Relaxed structures: TaNb2Mo3

Films of TaNb2Mo3 with (101) faces were cut to different thicknesses. Each has the bulk's composition, and bare surfaces. Indices refer to the conventional cell of the ordered crystal (P4/mmm). On the cubic axes of the simpler crystal in which Nb and Ta aren't told apart, (101) is of the type {310}. The in-plane lattice was held at the bulk's, and all atoms relaxed.

The (101) surface of TaNb2Mo3 (P4/mmm), 6.1 Å film, relaxed in r2SCAN:
12
Lattice="10.175 0 0 0 3.2173 0 0 0 18.0514" pbc="T T F"
Nb 5.965 0 6.663
Mo 0.959 1.609 6.677
Ta 9.196 0 7.515
Mo 4.12 1.609 7.492
Nb 2.019 0 8.444
Mo 7.117 1.609 8.478
Nb 5.104 0 9.608
Mo 0.006 1.609 9.573
Ta 8.101 0 10.537
Mo 3.003 1.609 10.559
Nb 1.158 0 11.389
Mo 6.164 1.609 11.374

The (101) surface of TaNb2Mo3 (P4/mmm), 6.1 Å film, relaxed in PBEsol:
12
Lattice="10.1025 0 0 0 3.1945 0 0 0 18.0514" pbc="T T F"
Nb 5.933 0 6.677
Mo 0.962 1.597 6.7
Ta 9.131 0 7.516
Mo 4.094 1.597 7.503
Nb 2.012 0 8.461
Mo 7.066 1.597 8.49
Nb 5.06 0 9.591
Mo 0.006 1.597 9.561
Ta 8.044 0 10.535
Mo 2.978 1.597 10.548
Nb 1.14 0 11.375
Mo 6.11 1.597 11.352

The (101) surface of TaNb2Mo3 (P4/mmm), 9.1 Å film, relaxed in r2SCAN:
18
Lattice="10.175 0 0 0 3.2173 0 0 0 21.0826" pbc="T T F"
Nb 5.983 0 6.655
Mo 0.972 1.609 6.676
Ta 9.209 0 7.509
Mo 4.122 1.609 7.494
Nb 2.034 0 8.469
Mo 7.103 1.609 8.464
Mo 10.159 1.609 9.521
Nb 5.081 0 9.564
Ta 8.14 0 10.541
Mo 3.053 1.609 10.541
Nb 1.024 0 11.518
Mo 6.122 1.609 11.561
Nb 4.071 0 12.614
Mo 9.177 1.609 12.618
Ta 7.071 0 13.574
Mo 1.984 1.609 13.588
Nb 0.122 0 14.427
Mo 5.133 1.609 14.406

The (101) surface of TaNb2Mo3 (P4/mmm), 9.1 Å film, relaxed in PBEsol:
18
Lattice="10.1025 0 0 0 3.1945 0 0 0 21.0826" pbc="T T F"
Nb 5.941 0 6.68
Mo 0.974 1.597 6.71
Ta 9.138 0 7.522
Mo 4.089 1.597 7.523
Nb 2.024 0 8.495
Mo 7.052 1.597 8.484
Mo 10.089 1.597 9.523
Nb 5.048 0 9.566
Ta 8.082 0 10.541
Mo 3.031 1.597 10.541
Nb 1.014 0 11.517
Mo 6.076 1.597 11.56
Nb 4.039 0 12.588
Mo 9.113 1.597 12.599
Ta 7.027 0 13.561
Mo 1.973 1.597 13.559
Nb 0.121 0 14.403
Mo 5.088 1.597 14.373

The (101) surface of TaNb2Mo3 (P4/mmm), 12.1 Å film, relaxed in r2SCAN:
24
Lattice="10.175 0 0 0 3.2173 0 0 0 24.1139" pbc="T T F"
Nb 5.992 0 6.636
Mo 0.998 1.609 6.676
Ta 9.224 0 7.498
Mo 4.138 1.609 7.47
Nb 2.044 0 8.471
Mo 7.114 1.609 8.451
Mo 0.002 1.609 9.518
Nb 5.102 0 9.552
Ta 8.147 0 10.54
Mo 3.068 1.609 10.538
Nb 1.031 0 11.537
Mo 6.119 1.609 11.546
Nb 4.057 0 12.577
Mo 9.144 1.609 12.568
Ta 7.116 0 13.574
Mo 2.02 1.609 13.576
Nb 10.161 0 14.562
Mo 5.087 1.609 14.596
Nb 3.045 0 15.643
Mo 8.149 1.609 15.663
Ta 6.04 0 16.616
Mo 0.951 1.609 16.644
Mo 4.09 1.609 17.438
Nb 9.271 0 17.477

The (101) surface of TaNb2Mo3 (P4/mmm), 12.1 Å film, relaxed in PBEsol:
24
Lattice="10.1025 0 0 0 3.1945 0 0 0 24.1139" pbc="T T F"
Nb 5.947 0 6.674
Mo 0.997 1.597 6.721
Ta 9.152 0 7.522
Mo 4.101 1.597 7.512
Nb 2.032 0 8.507
Mo 7.062 1.597 8.479
Mo 0.001 1.597 9.534
Nb 5.065 0 9.568
Ta 8.088 0 10.549
Mo 3.044 1.597 10.553
Nb 1.021 0 11.543
Mo 6.073 1.597 11.552
Nb 4.031 0 12.571
Mo 9.082 1.597 12.562
Ta 7.067 0 13.564
Mo 2.008 1.597 13.561
Nb 10.09 0 14.546
Mo 5.051 1.597 14.58
Nb 3.02 0 15.606
Mo 8.092 1.597 15.635
Ta 6.003 0 16.592
Mo 0.952 1.597 16.602
Nb 9.208 0 17.44
Mo 4.055 1.597 17.393
